Relaxed structures: Mg3As2

In Mg3As2, every As atom was replaced by P or Sb. Each began in the structure of Mg3As2, and the atoms and the lattice relaxed within its symmetry.

Mg3Sb2 (Pn-3m), unstable to distortion according to a learned potential, relaxed in LDA (SIESTA):
{"group": "Pn-3m", "origin": 2, "cell": {"a": 6.56}, "sites": [["Mg", "6d", 0.25, 0.25, 0.75], ["Sb", "4b", 0, 0, 0]]}

Mg3P2 (Pn-3m), held on the lattice of Mg3As2, relaxed in r2SCAN (VASP):
{"group": "Pn-3m", "origin": 2, "cell": {"a": 6.156}, "sites": [["Mg", "6d", 0.25, 0.25, 0.75], ["P", "4b", 0, 0, 0]]}

Mg3P2 (Pn-3m), held on the lattice of Mg3As2, relaxed in PBE (ABINIT):
{"group": "Pn-3m", "origin": 2, "cell": {"a": 6.22}, "sites": [["Mg", "6d", 0.25, 0.25, 0.75], ["P", "4b", 0, 0, 0]]}

Mg3P2 (Pn-3m), held on the lattice of Mg3As2, relaxed in PBE+D3 (VASP):
{"group": "Pn-3m", "origin": 2, "cell": {"a": 6.133}, "sites": [["Mg", "6d", 0.25, 0.25, 0.75], ["P", "4b", 0, 0, 0]]}

Mg3P2 (Pn-3m), held on the lattice of Mg3As2, relaxed in LDA (SIESTA):
{"group": "Pn-3m", "origin": 2, "cell": {"a": 6.135}, "sites": [["Mg", "6d", 0.25, 0.25, 0.75], ["P", "4b", 0, 0, 0]]}
